Tetragonal Cr8InGa from first principles

Cr8InGa was derived from Cr4Ga (I4/m) by making a 1 + 1 superlattice of Ga and In (001) planes.

Method
We optimised the atoms and lattice with plane-wave r2SCAN in VASP, keeping the symmetry. For comparison we relaxed it with PBEsol (GPAW), the machine-learned potential PET-OMat-S and r2SCAN-L (VASP).

Computing times, on virtual CPUs of a shared Intel Xeon server
Method | k-points | One run
r2SCAN (VASP) | 11×5×5 | not given
PBEsol (GPAW) | 11×5×5 | 1.7 min on 4 CPUs
r2SCAN+rVV10 (VASP) | 11×5×5 | not given
r2SCAN-L (VASP) | 11×5×5 | not given
PET-OMat-S | n/a | under 1 s on 1 CPU
One run is the wall time to compute the 10-atom cell from scratch, at fixed geometry with those k-points, plus any analysis of its bands, orbitals and charges, which differs between methods.

The properties listed below are for a state without spin. A further run found that under PBEsol a magnetic state lies lower, so the missing moment comes from the set-up and isn't that functional's prediction. Bulk Cr8InGa (1 + 1 superlattice) was computed without spin, since parallel spins gain little or nothing in it. At its relaxed geometry under PBEsol, an antiparallel start keeps its moments and ends about 20 meV per magnetic atom lower, so the moment, gap and stability given are not the ground state's. Optical values are for the mean permittivity over polarisations, from direct transitions, broadened by 0.1 eV or more, and lack excitons, local fields and phonons. They have a k-mesh of their own (16×8×8), which can leave them a few per cent off. Free electrons have Gaussian fillings of 0.2 eV here, and an assumed damping of 0.1 eV. In tests on known metals, the reflectance of orange or red light was typically 5 points off, but up to 30 in coloured ones such as copper and gold. In tests on known crystals, the index and extinction at 193 nm were typically 0.1 off, and at times 0.6. r2SCAN-L is an orbital-free form of r2SCAN, which takes the density's Laplacian in place of the kinetic energy density.

Structure
The crystal is tetragonal (P4/m). Its primitive cell in fractional coordinates:
a, b, c = 2.911, 6.514, 6.514 Å; α, β, γ = 90°, 90°, 90°
Cr 0 0.8093 0.6041
Cr 0.5 0.3277 0.1186
Cr 0 0.1907 0.3959
Cr 0.5 0.6723 0.8814
Cr 0 0.3959 0.8093
Cr 0.5 0.8814 0.3277
Cr 0 0.6041 0.1907
Cr 0.5 0.1186 0.6723
In 0 0 0
Ga 0.5 0.5 0.5

Properties
Formation energy (eV/atom): r2SCAN gives 0.349, PBEsol gives 0.124, PET-OMat-S gives 0.157, r2SCAN-L gives 0.190
Volume per atom (Å³): r2SCAN gives 12.35, PBEsol gives 12.25, PET-OMat-S gives 12.67, r2SCAN-L gives 12.41
Reflectance at 589 nm (%): r2SCAN gives 60.7, PBEsol gives 62.6, r2SCAN-L gives 64.3
Refractive index at 589 nm: r2SCAN gives 4.94, PBEsol gives 4.76, r2SCAN-L gives 5.00
Extinction coefficient at 193 nm: r2SCAN gives 2.11, PBEsol gives 2.18, r2SCAN-L gives 2.41
Bulk modulus (GPa): PET-OMat-S gives 190

It has no band gap in r2SCAN, and the states at the Fermi level are mainly Cr d.

Stability
At 0 K, PET-OMat-S finds no imaginary vibration in a supercell of 20 atoms. In r2SCAN it is unstable against its elements, as long as it has no moment.